Relaxed structures: RbYO2

Shear strain was applied to RbYO2 between [11-20] and [1-100]. The strain is the decrease of the right angle between them, in hundredths of a radian. Indices refer to the conventional cell of the ordered crystal (R-3m). Only the atoms relaxed in the strained cells.

RbYO2 (R-3m), +1.12% shear strain between [11-20] and [1-100], relaxed in PBEsol (VASP):
{"group": "P-1", "cell": {"a": 3.445, "b": 3.462, "c": 6.743, "alpha": 75.22, "beta": 75.25, "gamma": 60.48}, "sites": [["O", "2i", 0.2254, 0.2249, 0.3236], ["Rb", "1a", 0, 0, 0], ["Y", "1h", 0.5, 0.5, 0.5]]}

RbYO2 (R-3m), +2.25% shear strain between [11-20] and [1-100], relaxed in PBEsol (VASP):
{"group": "P-1", "cell": {"a": 3.428, "b": 3.462, "c": 6.74, "alpha": 75.31, "beta": 75.37, "gamma": 60.97}, "sites": [["O", "2i", 0.2253, 0.2243, 0.3236], ["Rb", "1a", 0, 0, 0], ["Y", "1h", 0.5, 0.5, 0.5]]}

RbYO2 (R-3m), +3.38% shear strain between [11-20] and [1-100], relaxed in PBEsol (VASP):
{"group": "P-1", "cell": {"a": 3.412, "b": 3.463, "c": 6.737, "alpha": 75.41, "beta": 75.48, "gamma": 61.46}, "sites": [["O", "2i", 0.2252, 0.2237, 0.3235], ["Rb", "1a", 0, 0, 0], ["Y", "1h", 0.5, 0.5, 0.5]]}
